Relaxed structures: Pt2Ag

In Pt2Ag, a fraction x of the Pt atoms was replaced by Ti. Every composition used one cell of 12 atoms with 8 of these sites, and the atoms and the lattice relaxed.

Pt2Ag (P2/m), relaxed in PBEsol (VASP):
{"group": "P2/m", "cell": {"a": 3.933, "b": 3.984, "c": 6.22, "beta": 108.41}, "sites": [["Ag", "2m", 0.3322, 0, 0.1644], ["Pt", "1c", 0, 0, 0.5], ["Pt", "1h", 0.5, 0.5, 0.5], ["Pt", "2n", 0.1646, 0.5, 0.8289]]}

TiPtAg (P2/m), spin-polarized, relaxed in PBEsol (VASP):
{"group": "P2/m", "cell": {"a": 4.048, "b": 3.922, "c": 6.285, "beta": 108.78}, "sites": [["Ag", "2m", 0.1694, 0, 0.3389], ["Pt", "1b", 0, 0.5, 0], ["Pt", "1d", 0.5, 0, 0], ["Ti", "2n", 0.3467, 0.5, 0.6932]]}

Ti2Ag (P2/m), spin-polarized, relaxed in PBEsol (VASP):
{"group": "P2/m", "cell": {"a": 3.965, "b": 4.134, "c": 6.319, "beta": 108.25}, "sites": [["Ag", "2m", 0.3312, 0, 0.1627], ["Ti", "1c", 0, 0, 0.5], ["Ti", "1h", 0.5, 0.5, 0.5], ["Ti", "2n", 0.1671, 0.5, 0.8339]]}
